Relaxed structures: GaSb

Superlattices of GaSb and GaAs were built with (110) interfaces. Each has n planes of Sb and then n of As, and n was varied. Each stands free: its atoms and lattice relaxed, so the two kinds of layer share one in-plane lattice. The two pure crystals are given unstrained, in the same structure.

Ga2SbAs (P-4m2), 1 + 1 superlattice, relaxed in PBE (GPAW):
{"group": "P-4m2", "cell": {"a": 4.24, "c": 5.99}, "sites": [["As", "1d", 0, 0, 0.5], ["Ga", "2g", 0, 0.5, 0.2662], ["Sb", "1b", 0.5, 0.5, 0]]}

Ga2SbAs (Pmn21), 2 + 2 superlattice, relaxed in PBE (GPAW):
{"group": "Pmn2_1", "cell": {"a": 4.241, "b": 8.498, "c": 5.966}, "sites": [["As", "2a", 0, 0.1166, 0.7509], ["Ga", "2a", 0, 0.3613, 0.9834], ["Ga", "2a", 0, 0.8864, 0.0153], ["Sb", "2a", 0, 0.6308, 0.7504]]}

Ga2SbAs (Pmm2), 3 + 3 superlattice, relaxed in PBE (GPAW):
{"group": "Pmm2", "cell": {"a": 4.241, "b": 12.764, "c": 5.961}, "sites": [["As", "1b", 0, 0.5, 0.2464], ["As", "2h", 0.5, 0.3441, 0.7484], ["Ga", "1a", 0, 0, 0.0153], ["Ga", "1d", 0.5, 0.5, 0.4862], ["Ga", "2g", 0, 0.3459, 0.9854], ["Ga", "2h", 0.5, 0.1801, 0.5163], ["Sb", "1c", 0.5, 0, 0.7507], ["Sb", "2g", 0, 0.1768, 0.2506]]}

Ga2SbAs (Pmn21), 4 + 4 superlattice, relaxed in PBE (GPAW):
{"group": "Pmn2_1", "cell": {"a": 4.242, "b": 17.006, "c": 5.964}, "sites": [["As", "2a", 0, 0.1759, 0.751], ["As", "2a", 0, 0.942, 0.7541], ["Ga", "2a", 0, 0.0595, 0.0126], ["Ga", "2a", 0, 0.298, 0.9848], ["Ga", "2a", 0, 0.5647, 0.9857], ["Ga", "2a", 0, 0.8257, 0.014], ["Sb", "2a", 0, 0.432, 0.7481], ["Sb", "2a", 0, 0.6981, 0.7497]]}
